Relaxed structures: ScInN2

One point defect at a time was put into ScInN2: N vacancy (next to 3 In and 3 Sc); Sc vacancy (site 1 of 2); Sc vacancy (site 2 of 2). The perfect cell has 24 atoms. Its lattice was held, and the atoms relaxed.

ScInN2 (C2/m), relaxed in PBE (Quantum ESPRESSO):
{"group": "C2/m", "cell": {"a": 16.88, "b": 3.259, "c": 5.647, "beta": 108.75}, "sites": [["In", "2b", 0, 0.5, 0], ["In", "4i", 0.1674, 0.5, 0.8287], ["N", "4i", 0.0824, 0.5, 0.4156], ["N", "4i", 0.0843, 0, 0.9154], ["N", "4i", 0.2474, 0.5, 0.2622], ["Sc", "2c", 0, 0, 0.5], ["Sc", "4i", 0.1661, 0, 0.3308]]}

A neutral N vacancy (next to 3 In and 3 Sc) in ScInN2 (C2/m), 24-atom cell, relaxed in PBE (Quantum ESPRESSO):
23
Lattice="0 -6.5185 0 1.9193 -3.2593 -5.3107 6.5945 -1.6296 5.2672" pbc="T T T"
N 2.884 -6.51 -3.965
N 2.87 -3.273 -3.98
In 3.891 -8.148 -2.691
In 3.799 -4.889 -2.597
N 1.91 -8.147 -1.355
N 1.888 -4.89 -1.304
N 4.706 -6.475 -1.141
N 4.706 -3.297 -1.148
Sc 2.764 -6.603 -0.078
Sc 5.844 -4.886 -0.105
Sc 2.768 -3.174 -0.079
Sc 5.676 -8.149 0.007
In 8.506 -6.529 -0.043
In 0.018 -4.879 0.005
N 3.745 -8.156 1.233
N 6.629 -6.505 1.301
N 6.625 -3.269 1.296
Sc 7.554 -8.145 2.593
In 4.692 -6.474 2.561
Sc 7.55 -4.893 2.601
In 4.691 -3.302 2.565
N 5.636 -8.149 3.898
N 5.643 -4.887 3.959

A neutral Sc vacancy (site 1 of 2) in ScInN2 (C2/m), 24-atom cell, spin-polarized, relaxed in PBE (Quantum ESPRESSO):
23
Lattice="0 -6.5185 0 1.9193 -3.2593 -5.3107 6.5945 -1.6296 5.2672" pbc="T T T"
N 2.885 -6.486 -4
N 2.821 -3.281 -3.979
In 3.74 -8.153 -2.673
Sc 1.046 -6.51 -2.637
In 3.865 -4.887 -2.57
N 4.689 -9.681 -1.344
N 4.685 -6.617 -1.333
N 1.914 -4.882 -1.294
N 1.88 -1.644 -1.302
In 8.44 -9.818 -0.07
In 8.437 -6.484 -0.053
Sc 5.706 -8.153 0.001
Sc 2.91 -6.489 0.002
Sc 2.855 -3.281 -0.027
N 3.786 -8.143 1.22
N 3.627 -4.888 1.302
N 6.7 -9.672 1.391
N 6.694 -6.623 1.398
Sc 7.484 -4.889 2.533
In 4.701 -6.514 2.589
In 4.699 -3.267 2.582
N 5.783 -8.156 3.804
N 5.646 -4.89 3.933

A neutral Sc vacancy (site 2 of 2) in ScInN2 (C2/m), 24-atom cell, spin-polarized, relaxed in PBE (Quantum ESPRESSO):
23
Lattice="0 -6.5185 0 1.9193 -3.2593 -5.3107 6.5945 -1.6296 5.2672" pbc="T T T"
N 3.019 -9.78 -4.081
N 2.854 -6.527 -3.978
Sc 0.96 -6.519 -2.655
In 3.733 -8.183 -2.65
In 3.753 -4.862 -2.644
N 4.753 -6.499 -1.307
N 4.696 -3.278 -1.284
N 1.952 -8.038 -1.23
N 1.952 -4.994 -1.239
Sc 2.757 -3.263 -0.104
Sc 5.625 -8.163 -0.047
Sc 2.888 -6.504 0.004
In 0 -4.889 0
In 0 -1.63 0
Sc 5.757 -4.886 0.06
N 6.562 -9.673 1.196
N 6.562 -6.629 1.186
N 3.817 -4.87 1.24
N 3.761 -1.649 1.263
In 4.781 -6.484 2.606
In 4.761 -3.286 2.601
N 5.659 -8.139 3.935
N 5.495 -4.887 4.037
